Relaxed structures: SiGe

Films of SiGe with (0001) faces were cut to different thicknesses. Hydrogen caps every broken bond. Indices refer to the conventional cell of the ordered crystal (R-3m). On the cubic axes of the simpler crystal in which Si and Ge aren't told apart, (0001) is of the type {111}. The in-plane lattice was held at the bulk's, and all atoms relaxed.

The (0001) surface of SiGe (R-3m), 6.5 Å film, hydrogen-capped, relaxed in PBE (GPAW):
6
Lattice="3.9707 0 0 -1.9853 3.4387 0 0 0 20.0987" pbc="T T F"
H 1.985 1.146 6.529
Ge 1.985 1.146 8.096
Si 0 2.292 8.871
Si 0 2.292 11.228
Ge 0 0 12.002
H 0 0 13.57

The (0001) surface of SiGe (R-3m), 12.9 Å film, hydrogen-capped, relaxed in PBE (GPAW):
10
Lattice="3.9707 0 0 -1.9853 3.4387 0 0 0 26.572" pbc="T T F"
H 1.985 1.146 6.531
Ge 1.985 1.146 8.099
Si 0 2.292 8.874
Si 0 2.292 11.234
Ge 0 0 12.041
Ge 0 0 14.531
Si 1.985 1.146 15.338
Si 1.985 1.146 17.698
Ge 0 2.292 18.473
H 0 2.292 20.041

The (0001) surface of SiGe (R-3m), 19.4 Å film, hydrogen-capped, relaxed in PBE (GPAW):
14
Lattice="3.9707 0 0 -1.9853 3.4387 0 0 0 33.0454" pbc="T T F"
H 1.985 1.146 6.532
Ge 1.985 1.146 8.1
Si 0 2.292 8.875
Si 0 2.292 11.235
Ge 0 0 12.043
Ge 0 0 14.535
Si 1.985 1.146 15.341
Si 1.985 1.146 17.704
Ge 0 2.292 18.511
Ge 0 2.292 21.003
Si 0 0 21.81
Si 0 0 24.17
Ge 1.985 1.146 24.945
H 1.985 1.146 26.513
